Relaxed structures: ScAlN2

In strained ScAlN2, one Sc atom in 8 was replaced by Ga or Hf. All runs used one cell of 32 atoms, in which the atoms and the lattice normal to the strained plane relaxed.

ScAlN2 (P4/mmm), under +2% of biaxial strain in the (001) plane, relaxed in PBE (VASP):
{"group": "P4/mmm", "cell": {"a": 3.124, "c": 4.293}, "sites": [["Al", "1d", 0.5, 0.5, 0.5], ["N", "1b", 0, 0, 0.5], ["N", "1c", 0.5, 0.5, 0], ["Sc", "1a", 0, 0, 0]]}

Ga substituting for Sc in ScAlN2 (P4/mmm), under +2% of biaxial strain in the (001) plane, 1 in 8, relaxed in PBE (VASP):
{"group": "I4/mmm", "cell": {"a": 8.836, "c": 8.497}, "sites": [["Al", "16n", 0, 0.2497, 0.249], ["Ga", "2a", 0, 0, 0], ["N", "4d", 0, 0.5, 0.25], ["N", "4e", 0, 0, 0.2414], ["N", "8f", 0.25, 0.25, 0.25], ["N", "8i", 0, 0.2485, 0], ["N", "8j", 0, 0.2489, 0.5], ["Sc", "2b", 0, 0, 0.5], ["Sc", "4c", 0, 0.5, 0], ["Sc", "8h", 0.2486, 0.2486, 0]]}

Hf substituting for Sc in ScAlN2 (P4/mmm), under +2% of biaxial strain in the (001) plane, 1 in 8, relaxed in PBE (VASP):
{"group": "I4/mmm", "cell": {"a": 8.836, "c": 8.6}, "sites": [["Al", "16n", 0, 0.2525, 0.2532], ["Hf", "2a", 0, 0, 0], ["N", "4d", 0, 0.5, 0.25], ["N", "4e", 0, 0, 0.2493], ["N", "8f", 0.25, 0.25, 0.25], ["N", "8i", 0, 0.2482, 0], ["N", "8j", 0, 0.2502, 0.5], ["Sc", "2b", 0, 0, 0.5], ["Sc", "4c", 0, 0.5, 0], ["Sc", "8h", 0.2494, 0.2494, 0.5]]}
